Relaxed structures: Hf2GaBi3

One point defect at a time was put into Hf2GaBi3: Bi vacancy (5-fold site); O interstitial. The perfect cell has 24 atoms. Its lattice was held, and the atoms relaxed.

Hf2GaBi3 (P-4m2), relaxed in PBEsol:
{"group": "P-4m2", "cell": {"a": 4.017, "c": 8.733}, "sites": [["Bi", "1b", 0.5, 0.5, 0], ["Bi", "2g", 0, 0.5, 0.6207], ["Ga", "1a", 0, 0, 0], ["Hf", "2g", 0, 0.5, 0.258]]}

Hf2GaBi3 (P-4m2), relaxed in r2SCAN+D3(BJ)-ATM:
{"group": "P-4m2", "cell": {"a": 4.027, "c": 8.8}, "sites": [["Bi", "1b", 0.5, 0.5, 0], ["Bi", "2g", 0, 0.5, 0.6208], ["Ga", "1a", 0, 0, 0], ["Hf", "2g", 0, 0.5, 0.2579]]}

A neutral Bi vacancy (5-fold site) in Hf2GaBi3 (P-4m2), 24-atom cell, relaxed in r2SCAN:
23
Lattice="0 8.0904 0 -8.0904 0 0 4.0452 4.0452 8.8345" pbc="T T T"
Bi -6.051 2.023 0.036
Bi -2.039 2.023 0.036
Hf -4.045 2.023 2.305
Hf 0 2.023 2.276
Hf -4.045 6.068 2.296
Hf 0 6.068 2.269
Bi -6.114 4.013 3.399
Bi -1.976 4.013 3.399
Bi -6.114 8.123 3.399
Bi -1.976 8.123 3.399
Bi -4.045 6.068 5.45
Bi 0 6.068 5.471
Bi -4.045 10.113 5.473
Hf -2.124 4.129 6.571
Hf 2.124 4.129 6.571
Hf -2.124 8.007 6.571
Hf 2.124 8.007 6.571
Ga 0 4.015 8.72
Ga 0 8.121 8.72
Ga 4.045 4.05 8.834
Ga 4.045 8.085 8.834
Bi -2.019 10.113 8.801
Bi 2.019 10.113 8.801

A neutral Bi vacancy (5-fold site) in Hf2GaBi3 (P-4m2), 24-atom cell, relaxed in PBEsol:
23
Lattice="0 8.0342 0 -8.0342 0 0 4.0171 4.0171 8.7327" pbc="T T T"
Bi -6.025 2.009 0.028
Bi -2.009 2.009 0.028
Hf 0 6.026 2.24
Hf -4.017 2.009 2.263
Hf 0 2.009 2.264
Hf -4.017 6.026 2.28
Bi -6.06 3.991 3.355
Bi -1.974 3.991 3.355
Bi -6.06 8.06 3.355
Bi -1.974 8.06 3.355
Bi -4.017 6.026 5.414
Bi 0 6.026 5.404
Bi -4.017 10.043 5.41
Hf -2.08 4.076 6.488
Hf 2.08 4.076 6.488
Hf -2.08 7.975 6.488
Hf 2.08 7.975 6.488
Ga 0 4.005 8.629
Ga 0 8.047 8.629
Ga -4.017 8.04 8.73
Bi -1.994 10.043 8.708
Bi 1.994 10.043 8.708
Ga -4.017 12.045 8.73

A neutral Bi vacancy (5-fold site) in Hf2GaBi3 (P-4m2), 24-atom cell, relaxed in r2SCAN+D3(BJ)-ATM:
23
Lattice="0 8.054 0 -8.054 0 0 4.027 4.027 8.8" pbc="T T T"
Bi -6.026 2.013 0.033
Bi -2.028 2.013 0.033
Hf -4.027 2.014 2.292
Hf 0 2.014 2.27
Hf -4.027 6.041 2.289
Hf 0 6.041 2.26
Bi -6.086 3.994 3.389
Bi -1.968 3.994 3.389
Bi -6.086 8.087 3.389
Bi -1.968 8.087 3.389
Bi -4.027 6.04 5.433
Bi 0 6.041 5.443
Bi -4.027 10.068 5.448
Hf -2.105 4.103 6.542
Hf 2.105 4.103 6.542
Hf -2.105 7.978 6.542
Hf 2.105 7.978 6.542
Ga 0 3.999 8.691
Ga 0 8.082 8.691
Ga 4.027 4.031 8.798
Ga 4.027 8.05 8.798
Bi -2.008 10.068 8.768
Bi 2.008 10.068 8.768

A neutral O interstitial in Hf2GaBi3 (P-4m2), 24-atom cell, relaxed in r2SCAN:
25
Lattice="0 8.0904 0 -8.0904 0 0 4.0452 4.0452 8.8345" pbc="T T T"
Bi -6.167 2.03 0.085
Bi -2.086 2.03 0.085
Ga -4.126 4.045 0.08
Ga -0.081 4.045 0.075
Bi -6.167 6.06 0.085
Bi -2.086 6.06 0.085
Ga -0.081 8.09 0.083
O -4.126 8.09 1.477
Hf -4.126 1.881 2.391
Hf -0.081 2.033 2.368
Hf -0.081 6.057 2.368
Hf -4.126 6.209 2.391
Bi -6.132 4.045 3.381
Bi -2.12 4.045 3.381
Bi -6.273 8.09 3.616
Bi -1.979 8.09 3.616
Bi -4.126 6.105 5.562
Bi -0.081 6.056 5.583
Bi -4.126 10.076 5.562
Bi -0.081 10.125 5.583
Hf -2.197 4.045 6.614
Hf 2.035 4.045 6.614
Hf -2.106 8.09 6.691
Hf 1.945 8.09 6.691
Ga -0.081 4.045 8.399

A neutral O interstitial in Hf2GaBi3 (P-4m2), 24-atom cell, relaxed in PBEsol:
25
Lattice="0 8.0342 0 -8.0342 0 0 4.0171 4.0171 8.7327" pbc="T T T"
Bi -6.119 2.011 0.086
Bi -2.076 2.011 0.086
Ga -4.097 4.017 0.091
Ga -0.08 4.017 0.08
Bi -6.119 6.023 0.086
Bi -2.076 6.023 0.086
Ga -0.08 8.034 0.086
O -4.097 8.034 1.464
Hf -0.08 2.018 2.341
Hf -0.08 6.016 2.341
Hf -4.097 1.876 2.363
Hf -4.097 6.158 2.363
Bi -6.091 4.017 3.354
Bi -2.104 4.017 3.354
Bi -6.226 8.034 3.571
Bi -1.969 8.034 3.571
Bi -0.08 6.013 5.511
Bi -4.097 6.076 5.496
Bi -4.097 9.993 5.496
Bi -0.08 10.056 5.511
Hf -2.197 4.017 6.532
Hf 2.036 4.017 6.532
Hf -2.086 8.034 6.619
Hf 1.925 8.034 6.619
Ga -0.08 4.017 8.27

A neutral O interstitial in Hf2GaBi3 (P-4m2), 24-atom cell, relaxed in r2SCAN+D3(BJ)-ATM:
25
Lattice="0 8.054 0 -8.054 0 0 4.027 4.027 8.8" pbc="T T T"
Bi -6.138 2.021 0.084
Bi -2.077 2.021 0.084
Ga -4.108 4.027 0.087
Ga -0.081 4.027 0.076
Bi -6.138 6.033 0.084
Bi -2.077 6.033 0.084
Ga -0.081 8.054 0.085
O -4.108 8.054 1.473
Hf -4.108 1.884 2.381
Hf -0.081 2.023 2.358
Hf -0.081 6.031 2.358
Hf -4.108 6.17 2.381
Bi -6.106 4.027 3.371
Bi -2.109 4.027 3.371
Bi -6.241 8.054 3.6
Bi -1.974 8.054 3.6
Bi -4.108 6.078 5.538
Bi -4.108 10.03 5.538
Bi -0.081 6.03 5.56
Bi -0.081 10.078 5.56
Hf -2.187 4.027 6.587
Hf 2.026 4.027 6.587
Hf -2.096 8.054 6.665
Hf 1.935 8.054 6.665
Ga -0.081 4.027 8.366
